Relaxed structures: LiGaO2

In LiGaO2, a fraction x of the Ga atoms was replaced by Al. Every composition used one cell of 16 atoms with 4 of these sites, and the atoms and the lattice relaxed.

Li2AlGaO4 (Pc), relaxed in r2SCAN (VASP):
{"group": "Pc", "cell": {"a": 4.951, "b": 5.33, "c": 8.006, "beta": 128.09}, "sites": [["Al", "2a", 0.8791, 0.3307, 0.3741], ["Ga", "2a", 0.6304, 0.1683, 0.6266], ["Li", "2a", 0.1238, 0.1696, 0.1241], ["Li", "2a", 0.3744, 0.3348, 0.8755], ["O", "2a", 0.2476, 0.3169, 0.3863], ["O", "2a", 0.5454, 0.164, 0.1458], ["O", "2a", 0.7621, 0.3536, 0.8624], ["O", "2a", 0.9837, 0.1845, 0.6052]]}

Li2AlGaO4 (Pc), relaxed in PBEsol (VASP):
{"group": "Pc", "cell": {"a": 4.956, "b": 5.335, "c": 8.025, "beta": 128.02}, "sites": [["Al", "2a", 0.8789, 0.3303, 0.3741], ["Ga", "2a", 0.6305, 0.1686, 0.6266], ["Li", "2a", 0.1232, 0.1701, 0.1238], ["Li", "2a", 0.3743, 0.3342, 0.8755], ["O", "2a", 0.2493, 0.3167, 0.3867], ["O", "2a", 0.5447, 0.1632, 0.1452], ["O", "2a", 0.7614, 0.3527, 0.8621], ["O", "2a", 0.9841, 0.1846, 0.606]]}

Li4Al3GaO8 (P1), relaxed in PBEsol (VASP):
16
Lattice="5.304 -0.0029 0.0001 -0.0034 6.3037 0.0034 0.0001 0.0027 4.9214" pbc="T T T"
Ga 0.425 0.799 0.022
Al 3.069 2.372 0.023
O 2.968 2.494 1.791
O 0.327 0.675 1.875
O 0.527 4.085 1.984
O 3.176 5.366 1.99
Li 2.232 0.778 2.451
Li 4.857 2.386 2.452
Al 2.223 3.947 2.48
Al 4.873 5.491 2.487
O 2.303 3.811 4.251
O 4.938 5.581 4.262
O 2.198 0.908 4.44
O 4.763 2.296 4.435
Li 0.44 3.939 4.918
Li 3.085 5.503 4.916

LiAlO2 (Pna21), relaxed in r2SCAN (VASP):
{"group": "Pna2_1", "cell": {"a": 5.259, "b": 6.259, "c": 4.881}, "sites": [["Al", "4a", 0.0794, 0.1263, 0.0049], ["Li", "4a", 0.0819, 0.6248, 0.9967], ["O", "4a", 0.0618, 0.1047, 0.3655], ["O", "4a", 0.0992, 0.647, 0.4061]]}
